Relaxed structures: C14H12Cl6Si2

Hydrostatic pressure was applied to C14H12Cl6Si2. The atoms and the lattice relaxed at each pressure.

C14H12Cl6Si2 (P-1), relaxed in r2SCAN+D3(BJ) (our DFT code):
{"group": "P-1", "cell": {"a": 6.351, "b": 8.521, "c": 9.421, "alpha": 86.69, "beta": 71.48, "gamma": 68.17}, "sites": [["C", "2i", 0.2832, 0.1645, 0.1386], ["C", "2i", 0.3169, 0.3161, 0.1047], ["C", "2i", 0.3771, 0.0646, 0.2419], ["C", "2i", 0.3998, 0.9889, 0.5687], ["C", "2i", 0.4486, 0.3658, 0.1731], ["C", "2i", 0.4563, 0.7347, 0.724], ["C", "2i", 0.494, 0.8851, 0.6865], ["Cl", "2i", 0.0478, 0.8327, 0.135], ["Cl", "2i", 0.0716, 0.6979, 0.4621], ["Cl", "2i", 0.3019, 0.3677, 0.6845], ["H", "2i", 0.1832, 0.1241, 0.0847], ["H", "2i", 0.2409, 0.3948, 0.0253], ["H", "2i", 0.307, 0.9242, 0.5285], ["H", "2i", 0.3469, 0.9475, 0.2679], ["H", "2i", 0.3543, 0.6955, 0.6705], ["H", "2i", 0.4761, 0.4836, 0.1471], ["Si", "2i", 0.1576, 0.1977, 0.6577]]}

C14H12Cl6Si2 (P-1), at 0.5 GPa, relaxed in HSE06+D3 (VASP):
{"group": "P-1", "cell": {"a": 6.301, "b": 8.517, "c": 9.361, "alpha": 79.85, "beta": 71.46, "gamma": 68.48}, "sites": [["C", "2i", 0.1877, 0.3654, 0.8276], ["C", "2i", 0.1919, 0.2642, 0.7251], ["C", "2i", 0.37, 0.3172, 0.8955], ["C", "2i", 0.38, 0.1144, 0.6876], ["C", "2i", 0.389, 0.0107, 0.5692], ["C", "2i", 0.4406, 0.9348, 0.2405], ["C", "2i", 0.4454, 0.8342, 0.1377], ["Cl", "2i", 0.1168, 0.832, 0.8667], ["Cl", "2i", 0.2269, 0.6994, 0.5383], ["Cl", "2i", 0.3338, 0.3674, 0.3134], ["H", "2i", 0.0425, 0.4831, 0.8533], ["H", "2i", 0.0494, 0.3028, 0.6718], ["H", "2i", 0.2299, 0.0741, 0.5297], ["H", "2i", 0.2937, 0.0519, 0.2659], ["H", "2i", 0.304, 0.8739, 0.0838], ["H", "2i", 0.3684, 0.3969, 0.9744], ["Si", "2i", 0.3534, 0.8022, 0.6587]]}

C14H12Cl6Si2 (P-1), at 0.5 GPa, relaxed in rVV10 (our DFT code):
{"group": "P-1", "cell": {"a": 6.231, "b": 8.392, "c": 9.301, "alpha": 79.23, "beta": 72.02, "gamma": 68.29}, "sites": [["C", "2i", 0.1837, 0.3691, 0.8321], ["C", "2i", 0.1873, 0.2678, 0.7275], ["C", "2i", 0.3719, 0.3188, 0.9006], ["C", "2i", 0.3798, 0.1159, 0.6888], ["C", "2i", 0.3866, 0.0121, 0.569], ["C", "2i", 0.4343, 0.9353, 0.2395], ["C", "2i", 0.4384, 0.8345, 0.1345], ["Cl", "2i", 0.1101, 0.8269, 0.8716], ["Cl", "2i", 0.2212, 0.6924, 0.5371], ["Cl", "2i", 0.3276, 0.3757, 0.3089], ["H", "2i", 0.0346, 0.488, 0.8594], ["H", "2i", 0.0406, 0.3077, 0.6738], ["H", "2i", 0.2258, 0.0785, 0.5269], ["H", "2i", 0.2838, 0.0539, 0.2663], ["H", "2i", 0.2927, 0.8756, 0.0804], ["H", "2i", 0.3705, 0.3979, 0.9816], ["Si", "2i", 0.3507, 0.7982, 0.6605]]}

C14H12Cl6Si2 (P-1), at 0.5 GPa, relaxed in r2SCAN+D3(BJ) (our DFT code):
{"group": "P-1", "cell": {"a": 6.246, "b": 8.415, "c": 9.295, "alpha": 86.83, "beta": 71.32, "gamma": 68.32}, "sites": [["C", "2i", 0.2767, 0.1666, 0.1366], ["C", "2i", 0.31, 0.3204, 0.1028], ["C", "2i", 0.3741, 0.0649, 0.2398], ["C", "2i", 0.3979, 0.9888, 0.5696], ["C", "2i", 0.4458, 0.3702, 0.1707], ["C", "2i", 0.4555, 0.7321, 0.7264], ["C", "2i", 0.4936, 0.8844, 0.6888], ["Cl", "2i", 0.0579, 0.8293, 0.1303], ["Cl", "2i", 0.0771, 0.695, 0.4628], ["Cl", "2i", 0.3021, 0.3704, 0.6867], ["H", "2i", 0.1738, 0.1259, 0.0828], ["H", "2i", 0.2309, 0.4005, 0.0236], ["H", "2i", 0.3037, 0.9232, 0.5288], ["H", "2i", 0.3437, 0.9463, 0.2662], ["H", "2i", 0.3504, 0.6927, 0.6731], ["H", "2i", 0.4738, 0.4894, 0.1443], ["Si", "2i", 0.1531, 0.2002, 0.6595]]}

C14H12Cl6Si2 (P-1), at 1 GPa, relaxed in HSE06+D3 (VASP):
{"group": "P-1", "cell": {"a": 6.211, "b": 8.451, "c": 9.25, "alpha": 80.1, "beta": 71.23, "gamma": 68.6}, "sites": [["C", "2i", 0.1853, 0.3715, 0.8285], ["C", "2i", 0.1879, 0.268, 0.7265], ["C", "2i", 0.3703, 0.3236, 0.8966], ["C", "2i", 0.3767, 0.1159, 0.6898], ["C", "2i", 0.3865, 0.0108, 0.57], ["C", "2i", 0.4416, 0.9334, 0.2378], ["C", "2i", 0.4448, 0.8304, 0.1353], ["Cl", "2i", 0.1083, 0.8308, 0.8697], ["Cl", "2i", 0.2275, 0.696, 0.5359], ["Cl", "2i", 0.3317, 0.3677, 0.3121], ["H", "2i", 0.0393, 0.4908, 0.8538], ["H", "2i", 0.0435, 0.3064, 0.673], ["H", "2i", 0.2255, 0.0741, 0.5302], ["H", "2i", 0.2941, 0.0522, 0.2628], ["H", "2i", 0.3015, 0.8701, 0.0812], ["H", "2i", 0.3704, 0.4052, 0.9749], ["Si", "2i", 0.3516, 0.8012, 0.6594]]}

C14H12Cl6Si2 (P-1), at 1.5 GPa, relaxed in HSE06+D3 (VASP):
{"group": "P-1", "cell": {"a": 6.105, "b": 8.453, "c": 9.107, "alpha": 81.69, "beta": 70.55, "gamma": 69.38}, "sites": [["C", "2i", 0.1798, 0.3867, 0.8245], ["C", "2i", 0.1818, 0.2777, 0.7237], ["C", "2i", 0.3605, 0.3406, 0.8972], ["C", "2i", 0.3669, 0.1221, 0.6926], ["C", "2i", 0.3818, 0.0123, 0.5708], ["C", "2i", 0.4571, 0.9252, 0.2297], ["C", "2i", 0.4599, 0.8169, 0.1284], ["Cl", "2i", 0.0841, 0.841, 0.8721], ["Cl", "2i", 0.2263, 0.6962, 0.5302], ["Cl", "2i", 0.341, 0.3588, 0.3082], ["H", "2i", 0.0377, 0.5087, 0.8452], ["H", "2i", 0.0414, 0.3149, 0.6661], ["H", "2i", 0.2218, 0.0726, 0.5288], ["H", "2i", 0.3133, 0.0468, 0.2499], ["H", "2i", 0.3203, 0.855, 0.0703], ["H", "2i", 0.3608, 0.427, 0.974], ["Si", "2i", 0.3419, 0.8059, 0.6599]]}

C14H12Cl6Si2 (P-1), at 1.5 GPa, relaxed in rVV10 (our DFT code):
{"group": "P-1", "cell": {"a": 6.042, "b": 8.443, "c": 9.019, "alpha": 84.59, "beta": 70.47, "gamma": 69.1}, "sites": [["C", "2i", 0.0016, 0.3944, 0.1749], ["C", "2i", 0.0504, 0.9866, 0.5716], ["C", "2i", 0.0575, 0.1244, 0.3046], ["C", "2i", 0.0993, 0.7169, 0.7253], ["C", "2i", 0.2601, 0.3476, 0.1021], ["C", "2i", 0.3163, 0.0758, 0.2259], ["C", "2i", 0.417, 0.1869, 0.1258], ["Cl", "2i", 0.0501, 0.1612, 0.8782], ["Cl", "2i", 0.2467, 0.3091, 0.5257], ["Cl", "2i", 0.3603, 0.6391, 0.3042], ["H", "2i", 0.1213, 0.4814, 0.8452], ["H", "2i", 0.2558, 0.9252, 0.5274], ["H", "2i", 0.3008, 0.6789, 0.6671], ["H", "2i", 0.339, 0.4358, 0.0266], ["H", "2i", 0.3817, 0.8516, 0.9322], ["H", "2i", 0.4413, 0.9518, 0.2453], ["Si", "2i", 0.0001, 0.1956, 0.6612]]}

C14H12Cl6Si2 (P-1), at 1.5 GPa, relaxed in r2SCAN+D3(BJ) (our DFT code):
{"group": "P-1", "cell": {"a": 6.051, "b": 8.425, "c": 8.977, "alpha": 84.53, "beta": 70.64, "gamma": 69.04}, "sites": [["C", "2i", 0.0007, 0.3936, 0.1761], ["C", "2i", 0.0497, 0.9872, 0.5718], ["C", "2i", 0.057, 0.1239, 0.305], ["C", "2i", 0.0989, 0.7175, 0.7244], ["C", "2i", 0.2567, 0.3467, 0.103], ["C", "2i", 0.3133, 0.0754, 0.2264], ["C", "2i", 0.4125, 0.1861, 0.1263], ["Cl", "2i", 0.0488, 0.1599, 0.8762], ["Cl", "2i", 0.2419, 0.3073, 0.5269], ["Cl", "2i", 0.3566, 0.6414, 0.3065], ["H", "2i", 0.1214, 0.4824, 0.8437], ["H", "2i", 0.2532, 0.9259, 0.5284], ["H", "2i", 0.2984, 0.6797, 0.666], ["H", "2i", 0.3342, 0.4347, 0.0276], ["H", "2i", 0.3883, 0.8525, 0.932], ["H", "2i", 0.4375, 0.9518, 0.2461], ["Si", "2i", 0.0012, 0.8051, 0.3392]]}
